Relaxed structures: BaHgO2

A uniaxial stress strained BaHgO2 along [1-100]. Positive strain is tensile. Indices refer to the conventional cell of the ordered crystal (R-3m). The atoms and the rest of the lattice relaxed, so that the only stress is the imposed one.

BaHgO2 (R-3m), +0.8% uniaxial strain along [1-100], relaxed in PBE (VASP):
{"group": "C2/m", "cell": {"a": 7.342, "b": 4.194, "c": 6.982, "beta": 110.77}, "sites": [["Ba", "2d", 0, 0.5, 0.5], ["Hg", "2a", 0, 0, 0], ["O", "4i", 0.1023, 0, 0.3061]]}

BaHgO2 (R-3m), +1.6% uniaxial strain along [1-100], relaxed in PBE (VASP):
{"group": "C2/m", "cell": {"a": 7.4, "b": 4.183, "c": 6.988, "beta": 111.14}, "sites": [["Ba", "2d", 0, 0.5, 0.5], ["Hg", "2a", 0, 0, 0], ["O", "4i", 0.1027, 0, 0.3066]]}

BaHgO2 (R-3m), +2.4% uniaxial strain along [1-100], relaxed in PBE (VASP):
{"group": "C2/m", "cell": {"a": 7.459, "b": 4.173, "c": 6.994, "beta": 111.49}, "sites": [["Ba", "2d", 0, 0.5, 0.5], ["Hg", "2a", 0, 0, 0], ["O", "4i", 0.1031, 0, 0.3071]]}

BaHgO2 (R-3m), +2.4% uniaxial strain along [1-100], other dimensions held, relaxed in PBE (VASP):
{"group": "C2/m", "cell": {"a": 7.458, "b": 4.205, "c": 6.995, "beta": 110.82}, "sites": [["Ba", "2d", 0, 0.5, 0.5], ["Hg", "2a", 0, 0, 0], ["O", "4i", 0.104, 0, 0.3062]]}
